Tetragonal ScTaS4 from first principles

ScTaS4 was modelled from ScTaO4 (P-4m2; itself made from HfO2 by substitution) by replacing O by S.

VASP relaxed the cell in LDA, with PBE PAW potentials (S, Sc_sv, Ta_pv), a 520 eV cutoff, Gaussian smearing of 0.1 eV. A copy was also relaxed with the machine-learned potential SevenNet-l3i5.

Computing times, on virtual CPUs of a shared server
Method | k-points | One run
LDA (VASP) | 9×9×6 | 1.7 min on 1 CPU
SevenNet-l3i5 | n/a | 1 s on 1 CPU
One run is the wall time to compute the 6-atom cell from scratch, at fixed geometry with those k-points, plus any analysis of its bands, orbitals and charges, which differs between methods.

A machine-learned potential finds that this structure, once disturbed, distorts and gains at least 202 meV per atom. The formation energy's elemental references include the S8 molecule.

The crystal is tetragonal (P-4m2). Its primitive cell in fractional coordinates:
a, b, c = 4.238, 4.238, 6.234 Å; α, β, γ = 90°, 90°, 90°
S 0 0.5 0.6859
S 0.5 0 0.7859
S 0.5 0 0.3141
S 0 0.5 0.2141
Sc 0 0 0
Ta 0.5 0.5 0.5

Sc has 8 S at 2.50 to 2.89 Å; Ta has 8 S at 2.42 to 2.77 Å.

Method | Formation energy (eV/atom) | Volume per atom (Å³)
LDA | −1.204 | 18.66
SevenNet-l3i5 | −1.029 | 20.16

It has no band gap in LDA.

At 0 K, SevenNet-l3i5 finds it unstable, with imaginary vibration at the zone centre (down to 42i cm⁻¹).